Relaxed structures: ScRh4

In ScRh4, one Sc atom in 6 was replaced by La or Lu. All runs used one cell of 30 atoms, in which the atoms and the lattice relaxed.

ScRh4 (C2/m), relaxed in r2SCAN:
{"group": "C2/m", "cell": {"a": 8.652, "b": 3.921, "c": 6.12, "beta": 134.97}, "sites": [["Rh", "4i", 0.099, 0.5, 0.7903], ["Rh", "4i", 0.1912, 0, 0.5919], ["Sc", "2a", 0, 0, 0]]}

ScRh4 (C2/m), relaxed in PBEsol:
{"group": "C2/m", "cell": {"a": 8.601, "b": 3.891, "c": 6.084, "beta": 134.97}, "sites": [["Rh", "4i", 0.099, 0.5, 0.7911], ["Rh", "4i", 0.1921, 0, 0.5928], ["Sc", "2a", 0, 0, 0]]}

ScRh4 (C2/m), relaxed in r2SCAN+SOC:
{"group": "C2/m", "cell": {"a": 8.651, "b": 3.923, "c": 6.12, "beta": 134.96}, "sites": [["Rh", "4i", 0.0989, 0.5, 0.7901], ["Rh", "4i", 0.191, 0, 0.5918], ["Sc", "2a", 0, 0, 0]]}

La substituting for Sc in ScRh4 (C2/m), 1 in 6, relaxed in r2SCAN:
{"group": "C2/m", "cell": {"a": 8.719, "b": 11.841, "c": 8.732, "beta": 90.04}, "sites": [["La", "2a", 0, 0, 0], ["Rh", "4i", 0.106, 0.5, 0.2049], ["Rh", "4i", 0.1061, 0, 0.6949], ["Rh", "4i", 0.193, 0.5, 0.8948], ["Rh", "4i", 0.2066, 0, 0.3929], ["Rh", "8j", 0.1028, 0.3333, 0.7019], ["Rh", "8j", 0.1075, 0.1695, 0.213], ["Rh", "8j", 0.2035, 0.3333, 0.3978], ["Rh", "8j", 0.2103, 0.1697, 0.8914], ["Sc", "2d", 0, 0.5, 0.5], ["Sc", "4g", 0, 0.331, 0], ["Sc", "4h", 0, 0.1663, 0.5]]}

La substituting for Sc in ScRh4 (C2/m), 1 in 6, relaxed in PBEsol:
{"group": "C2/m", "cell": {"a": 8.663, "b": 11.742, "c": 8.676, "beta": 90.02}, "sites": [["La", "2a", 0, 0, 0], ["Rh", "4i", 0.105, 0.5, 0.2044], ["Rh", "4i", 0.1056, 0, 0.6955], ["Rh", "4i", 0.1938, 0.5, 0.8952], ["Rh", "4i", 0.206, 0, 0.3939], ["Rh", "8j", 0.1023, 0.3333, 0.7016], ["Rh", "8j", 0.1071, 0.1692, 0.2116], ["Rh", "8j", 0.2031, 0.3333, 0.3979], ["Rh", "8j", 0.2091, 0.1693, 0.8922], ["Sc", "2d", 0, 0.5, 0.5], ["Sc", "4g", 0, 0.3309, 0], ["Sc", "4h", 0, 0.1664, 0.5]]}

La substituting for Sc in ScRh4 (C2/m), 1 in 6, relaxed in r2SCAN+SOC:
{"group": "C2/m", "cell": {"a": 8.719, "b": 11.842, "c": 8.734, "beta": 90.03}, "sites": [["La", "2a", 0, 0, 0], ["Rh", "4i", 0.1058, 0.5, 0.205], ["Rh", "4i", 0.1063, 0, 0.6951], ["Rh", "4i", 0.1931, 0.5, 0.8947], ["Rh", "4i", 0.2067, 0, 0.3929], ["Rh", "8j", 0.1027, 0.3332, 0.702], ["Rh", "8j", 0.1075, 0.1695, 0.213], ["Rh", "8j", 0.2034, 0.3333, 0.3978], ["Rh", "8j", 0.2104, 0.1697, 0.8913], ["Sc", "2d", 0, 0.5, 0.5], ["Sc", "4g", 0, 0.3308, 0], ["Sc", "4h", 0, 0.1661, 0.5]]}

Lu substituting for Sc in ScRh4 (C2/m), 1 in 6, relaxed in r2SCAN:
{"group": "C2/m", "cell": {"a": 8.682, "b": 11.782, "c": 8.689, "beta": 90.01}, "sites": [["Lu", "2a", 0, 0, 0], ["Rh", "4i", 0.1054, 0.5, 0.2045], ["Rh", "4i", 0.1062, 0, 0.6998], ["Rh", "4i", 0.199, 0.5, 0.8942], ["Rh", "4i", 0.205, 0, 0.3941], ["Rh", "8j", 0.1039, 0.3331, 0.7035], ["Rh", "8j", 0.1061, 0.1677, 0.2073], ["Rh", "8j", 0.2039, 0.3332, 0.396], ["Rh", "8j", 0.2064, 0.1679, 0.8937], ["Sc", "2d", 0, 0.5, 0.5], ["Sc", "4g", 0, 0.3323, 0], ["Sc", "4h", 0, 0.1662, 0.5]]}

Lu substituting for Sc in ScRh4 (C2/m), 1 in 6, relaxed in PBEsol:
{"group": "C2/m", "cell": {"a": 8.628, "b": 11.699, "c": 8.636, "beta": 90.0}, "sites": [["Lu", "2a", 0, 0, 0], ["Rh", "4i", 0.1048, 0.5, 0.204], ["Rh", "4i", 0.1058, 0, 0.6995], ["Rh", "4i", 0.1987, 0.5, 0.8946], ["Rh", "4i", 0.2045, 0, 0.3946], ["Rh", "8j", 0.1035, 0.3331, 0.7029], ["Rh", "8j", 0.1057, 0.1677, 0.2066], ["Rh", "8j", 0.2033, 0.3333, 0.3964], ["Rh", "8j", 0.2058, 0.1679, 0.8941], ["Sc", "2d", 0, 0.5, 0.5], ["Sc", "4g", 0, 0.3323, 0], ["Sc", "4h", 0, 0.1662, 0.5]]}

Lu substituting for Sc in ScRh4 (C2/m), 1 in 6, relaxed in r2SCAN+SOC:
{"group": "C2/m", "cell": {"a": 8.678, "b": 11.793, "c": 8.687, "beta": 90.0}, "sites": [["Lu", "2a", 0, 0, 0], ["Rh", "4i", 0.1054, 0.5, 0.2044], ["Rh", "4i", 0.1063, 0, 0.7], ["Rh", "4i", 0.199, 0.5, 0.8941], ["Rh", "4i", 0.205, 0, 0.394], ["Rh", "8j", 0.1041, 0.3331, 0.7035], ["Rh", "8j", 0.1062, 0.1677, 0.2071], ["Rh", "8j", 0.2038, 0.3333, 0.3959], ["Rh", "8j", 0.2063, 0.1679, 0.8936], ["Sc", "2d", 0, 0.5, 0.5], ["Sc", "4g", 0, 0.3322, 0], ["Sc", "4h", 0, 0.1661, 0.5]]}
